Relaxed structures: LaTiTaO6

In LaTiTaO6, every Ti atom was replaced by Ge or Zr. Each began in the structure of LaTiTaO6, and the atoms and the lattice relaxed within its symmetry.

LaTiTaO6 (P-31c), relaxed in r2SCAN+D3(BJ)-ATM:
{"group": "P-31c", "cell": {"a": 5.21, "c": 10.29}, "sites": [["La", "2b", 0, 0, 0], ["O", "12i", 0.0032, 0.3758, 0.144], ["Ta", "2d", "1/3", "2/3", 0.75], ["Ti", "2c", "1/3", "2/3", 0.25]]}

LaGeTaO6 (P-31c), relaxed in PBEsol:
{"group": "P-31c", "cell": {"a": 5.148, "c": 10.3}, "sites": [["Ge", "2c", "1/3", "2/3", 0.25], ["La", "2b", 0, 0, 0], ["O", "12i", 0.0114, 0.3812, 0.1449], ["Ta", "2d", "1/3", "2/3", 0.75]]}

LaGeTaO6 (P-31c), relaxed in r2SCAN+D3(BJ)-ATM:
{"group": "P-31c", "cell": {"a": 5.145, "c": 10.334}, "sites": [["Ge", "2c", "1/3", "2/3", 0.25], ["La", "2b", 0, 0, 0], ["O", "12i", 0.0126, 0.3835, 0.1457], ["Ta", "2d", "1/3", "2/3", 0.75]]}

LaZrTaO6 (P-31c), relaxed in PBEsol:
{"group": "P-31c", "cell": {"a": 5.395, "c": 10.134}, "sites": [["La", "2b", 0, 0, 0], ["O", "12i", 0.0137, 0.3729, 0.6415], ["Ta", "2d", "1/3", "2/3", 0.75], ["Zr", "2c", "1/3", "2/3", 0.25]]}

LaZrTaO6 (P-31c), relaxed in r2SCAN+D3(BJ)-ATM:
{"group": "P-31c", "cell": {"a": 5.414, "c": 10.16}, "sites": [["La", "2b", 0, 0, 0], ["O", "12i", 0.0143, 0.3748, 0.6418], ["Ta", "2d", "1/3", "2/3", 0.75], ["Zr", "2c", "1/3", "2/3", 0.25]]}

LaZrTaO6 (P-31c), held on the lattice of LaTiTaO6, relaxed in r2SCAN:
{"group": "P-31c", "cell": {"a": 5.217, "c": 10.332}, "sites": [["La", "2b", 0, 0, 0], ["O", "12i", 0.0132, 0.3726, 0.6405], ["Ta", "2d", "1/3", "2/3", 0.75], ["Zr", "2c", "1/3", "2/3", 0.25]]}

LaZrTaO6 (P-31c), held on the lattice of LaTiTaO6, relaxed in PBEsol:
{"group": "P-31c", "cell": {"a": 5.196, "c": 10.259}, "sites": [["La", "2b", 0, 0, 0], ["O", "12i", 0.0126, 0.3712, 0.6397], ["Ta", "2d", "1/3", "2/3", 0.75], ["Zr", "2c", "1/3", "2/3", 0.25]]}

LaZrTaO6 (P-31c), held on the lattice of LaTiTaO6, relaxed in r2SCAN+D3(BJ)-ATM:
{"group": "P-31c", "cell": {"a": 5.21, "c": 10.29}, "sites": [["La", "2b", 0, 0, 0], ["O", "12i", 0.0132, 0.3729, 0.64], ["Ta", "2d", "1/3", "2/3", 0.75], ["Zr", "2c", "1/3", "2/3", 0.25]]}
